Relaxed structures: AlPGeS

In AlPGeS, a fraction x of the Al atoms was replaced by Ga. Every composition used one cell of 12 atoms with 3 of these sites, and the atoms and the lattice relaxed.

AlPGeS (P3m1), relaxed in r2SCAN+D3(BJ) (our DFT code):
{"group": "P3m1", "cell": {"a": 3.605, "c": 7.774}, "sites": [["Al", "1a", 0, 0, 0.9765], ["Ge", "1a", 0, 0, 0.2928], ["P", "1b", "1/3", "2/3", 0.43], ["S", "1c", "2/3", "1/3", 0.85]]}

AlPGeS (P3m1), relaxed in rVV10 (our DFT code):
{"group": "P3m1", "cell": {"a": 3.67, "c": 7.737}, "sites": [["Al", "1a", 0, 0, 0.9727], ["Ge", "1a", 0, 0, 0.2953], ["P", "1b", "1/3", "2/3", 0.436], ["S", "1c", "2/3", "1/3", 0.8453]]}

AlPGeS (P3m1), relaxed in LDA (GPAW):
{"group": "P3m1", "cell": {"a": 3.58, "c": 7.588}, "sites": [["Al", "1a", 0, 0, 0.0267], ["Ge", "1a", 0, 0, 0.7038], ["P", "1c", "2/3", "1/3", 0.561], ["S", "1b", "1/3", "2/3", 0.1592]]}

AlPGeS (P3m1), relaxed in BEEF-vdW (VASP):
{"group": "P3m1", "cell": {"a": 3.653, "c": 8.204}, "sites": [["Al", "1a", 0, 0, 0.0175], ["Ge", "1a", 0, 0, 0.7135], ["P", "1b", "1/3", "2/3", 0.5816], ["S", "1c", "2/3", "1/3", 0.1381]]}

AlPGeS (P3m1), relaxed in r2SCAN+rVV10 (VASP):
{"group": "P3m1", "cell": {"a": 3.606, "c": 7.786}, "sites": [["Al", "1a", 0, 0, 0.0235], ["Ge", "1a", 0, 0, 0.7072], ["P", "1c", "2/3", "1/3", 0.5699], ["S", "1b", "1/3", "2/3", 0.15]]}

AlPGeS (P3m1), relaxed in HSE06+D3(BJ) (our DFT code):
{"group": "P3m1", "cell": {"a": 3.579, "c": 7.547}, "sites": [["Al", "1a", 0, 0, 0.0276], ["Ge", "1a", 0, 0, 0.7029], ["P", "1b", "1/3", "2/3", 0.5617], ["S", "1c", "2/3", "1/3", 0.1584]]}

Al2GaP3Ge3S3 (P31m), relaxed in rVV10 (our DFT code):
{"group": "P31m", "cell": {"a": 6.373, "c": 7.719}, "sites": [["Al", "2b", "1/3", "2/3", 0.0342], ["Ga", "1a", 0, 0, 0.0121], ["Ge", "1a", 0, 0, 0.6903], ["Ge", "2b", "1/3", "2/3", 0.7097], ["P", "3c", 0, 0.6612, 0.5635], ["S", "3c", 0, 0.3356, 0.1572]]}

Al2GaP3Ge3S3 (P31m), relaxed in LDA (GPAW):
{"group": "P31m", "cell": {"a": 6.212, "c": 7.55}, "sites": [["Al", "2b", "1/3", "2/3", 0.0327], ["Ga", "1a", 0, 0, 0.0132], ["Ge", "1a", 0, 0, 0.6926], ["Ge", "2b", "1/3", "2/3", 0.7077], ["P", "3c", 0, 0.3379, 0.5603], ["S", "3c", 0, 0.6664, 0.1615]]}

Al2GaP3Ge3S3 (P31m), relaxed in BEEF-vdW (VASP):
{"group": "P31m", "cell": {"a": 6.344, "c": 8.224}, "sites": [["Al", "2b", "1/3", "2/3", 0.0232], ["Ga", "1a", 0, 0, 0.0029], ["Ge", "1a", 0, 0, 0.7008], ["Ge", "2b", "1/3", "2/3", 0.7188], ["P", "3c", 0, 0.3389, 0.5824], ["S", "3c", 0, 0.6645, 0.1391]]}

Al2GaP3Ge3S3 (P31m), relaxed in r2SCAN+rVV10 (VASP):
{"group": "P31m", "cell": {"a": 6.252, "c": 7.796}, "sites": [["Al", "2b", "1/3", "2/3", 0.9708], ["Ga", "1a", 0, 0, 0.9921], ["Ge", "1a", 0, 0, 0.3038], ["Ge", "2b", "1/3", "2/3", 0.2875], ["P", "3c", 0, 0.3382, 0.4292], ["S", "3c", 0, 0.6676, 0.8493]]}

Al2GaP3Ge3S3 (P31m), relaxed in HSE06+D3(BJ) (our DFT code):
{"group": "P31m", "cell": {"a": 6.207, "c": 7.534}, "sites": [["Al", "2b", "1/3", "2/3", 0.0327], ["Ga", "1a", 0, 0, 0.0148], ["Ge", "1a", 0, 0, 0.6933], ["Ge", "2b", "1/3", "2/3", 0.7068], ["P", "3c", 0, 0.3375, 0.5618], ["S", "3c", 0, 0.667, 0.1598]]}

AlGa2P3Ge3S3 (P31m), relaxed in rVV10 (our DFT code):
{"group": "P31m", "cell": {"a": 6.386, "c": 7.688}, "sites": [["Al", "1a", 0, 0, 0.0396], ["Ga", "2b", "1/3", "2/3", 0.0195], ["Ge", "1a", 0, 0, 0.713], ["Ge", "2b", "1/3", "2/3", 0.6964], ["P", "3c", 0, 0.3285, 0.5624], ["S", "3c", 0, 0.6685, 0.1601]]}

AlGa2P3Ge3S3 (P31m), relaxed in HSE06+D3(BJ) (our DFT code):
{"group": "P31m", "cell": {"a": 6.216, "c": 7.507}, "sites": [["Al", "1a", 0, 0, 0.0374], ["Ga", "2b", "1/3", "2/3", 0.0204], ["Ge", "1a", 0, 0, 0.7099], ["Ge", "2b", "1/3", "2/3", 0.6975], ["P", "3c", 0, 0.3296, 0.5613], ["S", "3c", 0, 0.6663, 0.1616]]}

GaPGeS (P3m1), relaxed in r2SCAN+D3(BJ) (our DFT code):
{"group": "P3m1", "cell": {"a": 3.613, "c": 7.727}, "sites": [["Ga", "1a", 0, 0, 0.0206], ["Ge", "1a", 0, 0, 0.706], ["P", "1b", "1/3", "2/3", 0.5698], ["S", "1c", "2/3", "1/3", 0.1544]]}

GaPGeS (P3m1), relaxed in rVV10 (our DFT code):
{"group": "P3m1", "cell": {"a": 3.694, "c": 7.648}, "sites": [["Ga", "1a", 0, 0, 0.0257], ["Ge", "1a", 0, 0, 0.7008], ["P", "1c", "2/3", "1/3", 0.5611], ["S", "1b", "1/3", "2/3", 0.1631]]}

GaPGeS (P3m1), relaxed in LDA (GPAW):
{"group": "P3m1", "cell": {"a": 3.599, "c": 7.427}, "sites": [["Ga", "1a", 0, 0, 0.9742], ["Ge", "1a", 0, 0, 0.3], ["P", "1b", "1/3", "2/3", 0.4433], ["S", "1c", "2/3", "1/3", 0.8318]]}

GaPGeS (P3m1), relaxed in r2SCAN+rVV10 (VASP):
{"group": "P3m1", "cell": {"a": 3.614, "c": 7.77}, "sites": [["Ga", "1a", 0, 0, 0.9804], ["Ge", "1a", 0, 0, 0.2934], ["P", "1b", "1/3", "2/3", 0.4291], ["S", "1c", "2/3", "1/3", 0.8464]]}

GaPGeS (P3m1), relaxed in HSE06+D3(BJ) (our DFT code):
{"group": "P3m1", "cell": {"a": 3.592, "c": 7.478}, "sites": [["Ga", "1a", 0, 0, 0.0254], ["Ge", "1a", 0, 0, 0.701], ["P", "1c", "2/3", "1/3", 0.5607], ["S", "1b", "1/3", "2/3", 0.1636]]}
